Relaxed structures: Pd2Ni5

In Pd2Ni5, the spins of the Ni atoms were started parallel, alternating in sign from one plane of Ni to the next, or absent. The atoms, the lattice and the sizes of the moments relaxed in each state.

Pd2Ni5 (C2/m), spins ferromagnetic, relaxed in PBEsol (VASP):
{"group": "C2/m", "cell": {"a": 8.071, "b": 3.577, "c": 5.722, "beta": 98.18}, "sites": [["Ni", "2a", 0, 0, 0], ["Ni", "4i", 0.1468, 0, 0.427], ["Ni", "4i", 0.2142, 0.5, 0.1436], ["Pd", "4i", 0.0724, 0.5, 0.7208]]}

Pd2Ni5 (C2/m), spins ferromagnetic, relaxed in AM05 (SIESTA):
{"group": "C2/m", "cell": {"a": 8.055, "b": 3.575, "c": 5.709, "beta": 98.23}, "sites": [["Ni", "2a", 0, 0, 0], ["Ni", "4i", 0.1467, 0, 0.4271], ["Ni", "4i", 0.2144, 0.5, 0.1433], ["Pd", "4i", 0.0722, 0.5, 0.7207]]}

Pd2Ni5 (C2/m), no spin, relaxed in PBEsol (VASP):
{"group": "C2/m", "cell": {"a": 8.061, "b": 3.564, "c": 5.715, "beta": 98.17}, "sites": [["Ni", "2a", 0, 0, 0], ["Ni", "4i", 0.1469, 0, 0.4276], ["Ni", "4i", 0.2142, 0.5, 0.1434], ["Pd", "4i", 0.0721, 0.5, 0.7208]]}

Pd2Ni5 (C2/m), no spin, relaxed in AM05 (SIESTA):
{"group": "C2/m", "cell": {"a": 8.054, "b": 3.559, "c": 5.701, "beta": 98.17}, "sites": [["Ni", "2a", 0, 0, 0], ["Ni", "4i", 0.1467, 0, 0.4272], ["Ni", "4i", 0.2145, 0.5, 0.1433], ["Pd", "4i", 0.0721, 0.5, 0.7206]]}
